Relaxed structures: PtPd5Ag4

Films of PtPd5Ag4 with (110) faces were cut to different thicknesses. Each has the bulk's composition, and bare surfaces. The in-plane lattice was held at the bulk's, and all atoms relaxed.

The (110) surface of PtPd5Ag4 (P4/mmm), 3.9 Å film, relaxed in r2SCAN:
20
Lattice="20.1113 0 0 0 3.9639 0 0 0 14.9635" pbc="T T F"
Ag 2.069 0 6.487
Ag 6.177 0 6.473
Ag 13.934 0 6.473
Ag 18.042 0 6.487
Pd 8.202 1.982 6.474
Pd 11.909 1.982 6.474
Pt 10.056 0 6.569
Pd 0 1.982 6.572
Pd 4.134 1.982 6.562
Pd 15.977 1.982 6.562
Pd 0 0 8.392
Pd 4.134 0 8.402
Pd 15.977 0 8.402
Pt 10.056 1.982 8.395
Pd 8.202 0 8.49
Pd 11.909 0 8.49
Ag 2.069 1.982 8.477
Ag 6.177 1.982 8.491
Ag 13.934 1.982 8.491
Ag 18.042 1.982 8.477

The (110) surface of PtPd5Ag4 (P4/mmm), 3.9 Å film, relaxed in PBEsol:
20
Lattice="19.9112 0 0 0 3.9272 0 0 0 14.9635" pbc="T T F"
Ag 2.044 0 6.49
Ag 6.107 0 6.482
Ag 13.805 0 6.482
Ag 17.867 0 6.49
Pd 8.112 1.964 6.493
Pd 11.799 1.964 6.493
Pt 9.956 0 6.57
Pd 0 1.964 6.585
Pd 4.084 1.964 6.575
Pd 15.828 1.964 6.575
Pd 0 0 8.379
Pd 4.084 0 8.388
Pd 15.828 0 8.388
Pt 9.956 1.964 8.394
Pd 8.112 0 8.471
Pd 11.799 0 8.471
Ag 2.044 1.964 8.473
Ag 6.107 1.964 8.482
Ag 13.805 1.964 8.482
Ag 17.867 1.964 8.473

The (110) surface of PtPd5Ag4 (P4/mmm), 5.9 Å film, relaxed in r2SCAN:
30
Lattice="20.1113 0 0 0 3.9639 0 0 0 16.9271" pbc="T T F"
Ag 2.028 0 6.443
Ag 6.076 0 6.409
Ag 14.035 0 6.409
Ag 18.083 0 6.443
Pd 4.05 1.982 6.549
Pd 8.184 1.982 6.511
Pd 11.928 1.982 6.511
Pd 16.062 1.982 6.549
Pd 0 1.982 6.554
Pt 10.056 0 6.688
Pd 0 0 8.464
Pd 4.061 0 8.464
Pd 7.982 0 8.464
Pd 12.129 0 8.464
Pd 16.05 0 8.464
Ag 2.029 1.982 8.464
Ag 6.068 1.982 8.464
Pt 10.056 1.982 8.464
Ag 14.044 1.982 8.464
Ag 18.083 1.982 8.464
Pt 10.056 0 10.239
Pd 0 1.982 10.373
Pd 4.05 1.982 10.378
Pd 8.184 1.982 10.416
Pd 11.928 1.982 10.416
Pd 16.062 1.982 10.378
Ag 2.028 0 10.485
Ag 6.076 0 10.518
Ag 14.035 0 10.518
Ag 18.083 0 10.485

The (110) surface of PtPd5Ag4 (P4/mmm), 5.9 Å film, relaxed in PBEsol:
30
Lattice="19.9112 0 0 0 3.9272 0 0 0 16.9271" pbc="T T F"
Ag 6.021 0 6.432
Ag 13.89 0 6.432
Ag 2.014 0 6.467
Ag 17.898 0 6.467
Pd 8.1 1.964 6.525
Pd 11.811 1.964 6.525
Pd 0 1.964 6.578
Pd 4.017 1.964 6.58
Pd 15.894 1.964 6.58
Pt 9.956 0 6.682
Pd 0 0 8.464
Pd 4.029 0 8.464
Pd 7.923 0 8.464
Pd 11.989 0 8.464
Pd 15.882 0 8.464
Ag 2.009 1.964 8.464
Ag 6.022 1.964 8.464
Pt 9.956 1.964 8.464
Ag 13.89 1.964 8.464
Ag 17.902 1.964 8.464
Pt 9.956 0 10.245
Pd 0 1.964 10.349
Pd 4.017 1.964 10.347
Pd 15.894 1.964 10.347
Pd 8.1 1.964 10.402
Pd 11.811 1.964 10.402
Ag 2.014 0 10.46
Ag 6.021 0 10.495
Ag 13.89 0 10.495
Ag 17.898 0 10.46

The (110) surface of PtPd5Ag4 (P4/mmm), 7.9 Å film, relaxed in r2SCAN:
40
Lattice="20.1113 0 0 0 3.9639 0 0 0 18.8906" pbc="T T F"
Ag 2.031 0 6.439
Ag 6.115 0 6.397
Ag 13.996 0 6.397
Ag 18.08 0 6.439
Pd 4.058 1.982 6.529
Pd 8.218 1.982 6.538
Pd 11.893 1.982 6.538
Pd 16.054 1.982 6.529
Pd 0 1.982 6.557
Pt 10.056 0 6.655
Pd 4.065 0 8.449
Pd 16.046 0 8.449
Ag 2.039 1.982 8.449
Ag 6.063 1.982 8.417
Ag 14.048 1.982 8.417
Ag 18.072 1.982 8.449
Pd 0 0 8.463
Pd 8.04 0 8.465
Pd 12.071 0 8.465
Pt 10.056 1.982 8.537
Ag 2.039 0 10.441
Pt 10.056 0 10.354
Ag 18.072 0 10.441
Pd 0 1.982 10.427
Pd 4.065 1.982 10.442
Pd 8.04 1.982 10.426
Pd 12.071 1.982 10.426
Pd 16.046 1.982 10.442
Ag 6.063 0 10.473
Ag 14.048 0 10.473
Pt 10.056 1.982 12.236
Pd 0 0 12.334
Pd 4.058 0 12.362
Pd 8.218 0 12.353
Pd 11.893 0 12.353
Pd 16.054 0 12.362
Ag 2.031 1.982 12.452
Ag 6.115 1.982 12.494
Ag 13.996 1.982 12.494
Ag 18.08 1.982 12.452

The (110) surface of PtPd5Ag4 (P4/mmm), 7.9 Å film, relaxed in PBEsol:
40
Lattice="19.9112 0 0 0 3.9272 0 0 0 18.8906" pbc="T T F"
Ag 6.049 0 6.432
Ag 13.862 0 6.432
Ag 2.009 0 6.471
Ag 17.903 0 6.471
Pd 0 1.964 6.59
Pd 4.017 1.964 6.565
Pd 8.123 1.964 6.558
Pd 11.788 1.964 6.558
Pd 15.894 1.964 6.565
Pt 9.956 0 6.66
Ag 6.007 1.964 8.432
Ag 13.904 1.964 8.432
Pd 0 0 8.473
Pd 4.026 0 8.46
Pd 7.971 0 8.471
Pd 11.94 0 8.471
Pd 15.885 0 8.46
Ag 2.018 1.964 8.461
Pt 9.956 1.964 8.531
Ag 17.893 1.964 8.461
Ag 2.018 0 10.43
Pt 9.956 0 10.359
Ag 17.893 0 10.43
Pd 0 1.964 10.418
Pd 4.026 1.964 10.431
Pd 7.971 1.964 10.419
Pd 11.94 1.964 10.419
Pd 15.885 1.964 10.431
Ag 6.007 0 10.459
Ag 13.904 0 10.459
Pt 9.956 1.964 12.23
Pd 0 0 12.301
Pd 4.017 0 12.326
Pd 8.123 0 12.332
Pd 11.788 0 12.332
Pd 15.894 0 12.326
Ag 2.009 1.964 12.419
Ag 17.903 1.964 12.419
Ag 6.049 1.964 12.459
Ag 13.862 1.964 12.459
